Computed properties of LaPdRuSn2 (I-4m2)

The starting structure is that of GdRu2Si2 (I4/mmm), with Gd replaced by La and half of the Ru replaced by Pd and Si replaced by Sn in one ordered arrangement.

How was it computed?
The geometry is from PBE (VASP, 450 eV cutoff) under symmetry constraints. Values from the machine-learned potential PET-MAD-S 1.6 follow a separate relaxation.

Computing times, on virtual CPUs of a shared server
Method | k-points | One run
PBE (VASP) | 9×9×9 | 2.9 min on 1 CPU
PET-MAD-S 1.6 | n/a | under 1 s on 1 CPU
One run is the wall time to compute the 5-atom cell from scratch, at fixed geometry with those k-points, plus any analysis of its bands, orbitals and charges, which differs between methods.

The density of states is a broadened average over interpolated bands, and can be 20% or more from the value at the Fermi level itself.

Where are the atoms?
{"space_group": "I-4m2 (No. 119)", "abc_angstrom": [4.462, 4.462, 11.485], "angles": [90, 90, 90], "sites": [["Ru", "2d", 0.5, 0, 0.25], ["Pd", "2c", 0, 0.5, 0.25], ["Sn", "4e", 0, 0, 0.373], ["La", "2a", 0, 0, 0]]}

What does the calculation predict?
Property | PBE | PET-MAD-S 1.6
Formation energy (eV/atom) | −0.507 | −0.573
Volume per atom (Å³) | 22.87 | 22.55
Bulk modulus (GPa) | n/a | 86
Density of states at E_F (states/eV per atom) | 0.73 | n/a
Highest phonon at Γ (cm⁻¹) | n/a | 211

It has no band gap in PBE.

What is known of its stability?
At 0 K, local-orbital PBE in the program CP2K finds no imaginary vibration at the zone centre, though PET-MAD-S 1.6 finds a vibration that is very soft or unstable.